Relaxed structures: AlP

In AlP, one P atom in 18 was replaced by S, Ge or Sb. All runs used one cell of 36 atoms, in which the atoms and the lattice relaxed.

S substituting for P in AlP (P63mc), 1 in 18, relaxed in PBEsol (GPAW):
{"group": "R3m", "cell": {"a": 11.626, "c": 18.887}, "sites": [["Al", "3a", 0, 0, 0.2222], ["Al", "3a", 0, 0, 0.5558], ["Al", "3a", 0, 0, 0.8856], ["Al", "9b", 0.2191, 0.4383, 0.7219], ["Al", "9b", 0.2214, 0.1107, 0.3892], ["Al", "9b", 0.2217, 0.1109, 0.7225], ["Al", "18c", 0.0006, 0.3346, 0.8882], ["P", "3a", 0, 0, 0.3475], ["P", "3a", 0, 0, 0.6815], ["P", "9b", 0.2211, 0.1105, 0.18], ["P", "9b", 0.2217, 0.1108, 0.5144], ["P", "9b", 0.2219, 0.4438, 0.5153], ["P", "18c", 0.0012, 0.3341, 0.014], ["S", "3a", 0, 0, 0.0141]]}

Ge substituting for P in AlP (P63mc), 1 in 18, relaxed in PBEsol (GPAW):
{"group": "R3m", "cell": {"a": 11.6, "c": 19.192}, "sites": [["Al", "3a", 0, 0, 0.2226], ["Al", "3a", 0, 0, 0.5551], ["Al", "3a", 0, 0, 0.885], ["Al", "9b", 0.2199, 0.4398, 0.7258], ["Al", "9b", 0.2219, 0.4439, 0.3879], ["Al", "9b", 0.2221, 0.4442, 0.0559], ["Al", "18c", 0.0018, 0.3339, 0.5561], ["Ge", "3a", 0, 0, 0.0113], ["P", "3a", 0, 0, 0.3472], ["P", "3a", 0, 0, 0.6795], ["P", "9b", 0.2213, 0.4427, 0.8493], ["P", "9b", 0.2216, 0.4432, 0.5112], ["P", "9b", 0.2219, 0.4439, 0.1804], ["P", "18c", 0.0001, 0.3334, 0.6802]]}

Sb substituting for P in AlP (P63mc), 1 in 18, relaxed in PBEsol (GPAW):
{"group": "R3m", "cell": {"a": 11.67, "c": 19.167}, "sites": [["Al", "3a", 0, 0, 0.222], ["Al", "3a", 0, 0, 0.5553], ["Al", "3a", 0, 0, 0.878], ["Al", "9b", 0.2138, 0.4277, 0.7267], ["Al", "9b", 0.2215, 0.443, 0.387], ["Al", "9b", 0.2221, 0.111, 0.3892], ["Al", "18c", 0.0016, 0.3334, 0.5561], ["P", "3a", 0, 0, 0.3472], ["P", "3a", 0, 0, 0.6802], ["P", "9b", 0.2208, 0.4415, 0.511], ["P", "9b", 0.221, 0.442, 0.8503], ["P", "9b", 0.2221, 0.4441, 0.1807], ["P", "18c", 0.0004, 0.3354, 0.0138], ["Sb", "3a", 0, 0, 0.0133]]}
